Crystal record: Li2VOF4 (Cmcm)

The starting structure is Materials Project mp-780857.

VASP relaxed the atoms and the lattice in PBE+U, with PBE PAW potentials (Li_sv, O, F, V_pv), a 520 eV cutoff, Gaussian smearing of 0.05 eV, U = 3.25 eV on V d and 7×7×2 k-points along the computed cell's own vectors. r2SCAN was run once at that geometry, with no U, from the same starting spins. The spins are collinear and spin–orbit coupling is left out, so no moment has an orbital part. An atom's moment is the part within a sphere round it, so the atoms' moments needn't add up to the cell's. In a test, such moments on V to Ni lay typically 0.2 to 0.4 μB from measured ordered moments. In a test, a search of spin orders like the one below ended with antiparallel spins for three in four known antiferromagnets, and with parallel ones for seven in eight ferromagnets.

Computing times, on virtual CPUs of a shared Intel Xeon server
Method | k-points | Work | Runs | Total CPU time
PBE+U (VASP) | 7×7×2 | 1 cell of 16 atoms, relaxed | 4 | 94 min
r2SCAN (VASP) | 7×7×2 | 1 cell of 16 atoms, fixed geometry | 1 | 78 min
A total includes any relaxation, mostly from another method's geometry, and further runs for band edges, spin states, other properties or references, whose cells and meshes can differ.

The PBE+U formation energy is against the pure elements, each relaxed by the same method but with no U on V. It includes the fitted corrections of Wang et al. (2021) that the Materials Project uses: −0.687 eV for each O, −0.462 eV for each F and −1.700 eV for each V. In a test on known compounds, such values lay typically 0.05 eV per atom from measured enthalpies, and over 0.18 in one case of ten. It doesn't show whether the crystal is stable against other compounds.

Net spin moment of the 16-atom cell: PBE+U gives 2.00 μB, r2SCAN gives 2.00 μB
Formation energy: PBE+U gives −3.054 eV/atom
Volume: PBE+U gives 11.95 Å³ per atom

In PBE+U the state given has parallel spins, and a gap at the computed k-points. Its spins started with sizes of 3 μB on V. The crystal was first relaxed from a start with parallel spins, and one other pattern of signs was then tried at that geometry. The first state is the one given. The other had antiparallel spins that cancel, and lay within 1 meV per atom of V of it, above or below. So small a difference leaves the true order open. The relaxation kept the symmetry of the atoms and their starting spins. Any distortions of under 0.02 Å were then averaged out.

The crystal is orthorhombic, Cmcm (No. 63), with a = 3.625 Å, b = 10.337 Å, c = 10.203 Å. These and the sites are of the conventional cell, and the computed one has 16 atoms.

Element | Site | Position | Spin moment in PBE+U (μB) | Spin moment in r2SCAN (μB)
Li | 8f | 0, 0.1195, 0.5661 | 0.00 | 0.00
O | 4c | 0, 0.7090, 1/4 | −0.08 | −0.11
F | 8f | 0, 0.3209, 0.1045 | 0.01 | 0.01
F | 8f | 0, 0.0604, 0.1151 | 0.00 | 0.01
V | 4c | 0, 0.1910, 1/4 | 1.03 | 1.03